Relaxed structures: ZrTiS2Se2

One point defect at a time was put into ZrTiS2Se2: S vacancy; Ti vacancy; S-on-Se antisite. The perfect cell has 24 atoms. Its lattice was held, and the atoms relaxed.

ZrTiS2Se2 (P-3m1), relaxed in PBE+D3(BJ) (GPAW):
{"group": "P-3m1", "cell": {"a": 3.542, "c": 11.515}, "sites": [["S", "2d", "1/3", "2/3", 0.1178], ["Se", "2d", "1/3", "2/3", 0.6465], ["Ti", "1a", 0, 0, 0], ["Zr", "1b", 0, 0, 0.5]]}

A neutral S vacancy in ZrTiS2Se2 (P-3m1), 24-atom cell, relaxed in PBE+D3(BJ) (GPAW):
{"group": "P3m1", "cell": {"a": 7.085, "c": 11.515}, "sites": [["S", "1b", "1/3", "2/3", 0.1389], ["S", "3d", 0.0052, 0.5026, 0.8803], ["S", "3d", 0.3196, 0.1598, 0.1032], ["Se", "1a", 0, 0, 0.353], ["Se", "1b", "1/3", "2/3", 0.6455], ["Se", "3d", 0.33, 0.165, 0.6481], ["Se", "3d", 0.502, 0.004, 0.3551], ["Ti", "1c", "2/3", "1/3", 0.9944], ["Ti", "3d", 0.1876, 0.3751, 0.0071], ["Zr", "1c", "2/3", "1/3", 0.5055], ["Zr", "3d", 0.1668, 0.3336, 0.4994]]}

A neutral Ti vacancy in ZrTiS2Se2 (P-3m1), 24-atom cell, relaxed in PBE+D3(BJ) (GPAW):
{"group": "P-3m1", "cell": {"a": 7.085, "c": 11.515}, "sites": [["S", "2d", "1/3", "2/3", 0.8791], ["S", "6i", 0.1741, 0.3483, 0.1135], ["Se", "2d", "1/3", "2/3", 0.3514], ["Se", "6i", 0.1667, 0.3335, 0.647], ["Ti", "3e", 0, 0.5, 0], ["Zr", "1b", 0, 0, 0.5], ["Zr", "3f", 0, 0.5, 0.5]]}

A neutral S-on-Se antisite in ZrTiS2Se2 (P-3m1), 24-atom cell, relaxed in PBE+D3(BJ) (GPAW):
{"group": "P3m1", "cell": {"a": 7.085, "c": 11.515}, "sites": [["S", "1a", 0, 0, 0.3683], ["S", "1a", 0, 0, 0.8818], ["S", "1b", "1/3", "2/3", 0.1176], ["S", "3d", 0.3329, 0.1665, 0.1183], ["S", "3d", 0.5, 0.0001, 0.8825], ["Se", "1b", "1/3", "2/3", 0.6441], ["Se", "3d", 0.0001, 0.5, 0.3522], ["Se", "3d", 0.3338, 0.1669, 0.6453], ["Ti", "1c", "2/3", "1/3", 0.9984], ["Ti", "3d", 0.166, 0.332, 0.0009], ["Zr", "1c", "2/3", "1/3", 0.4993], ["Zr", "3d", 0.1655, 0.3311, 0.4976]]}
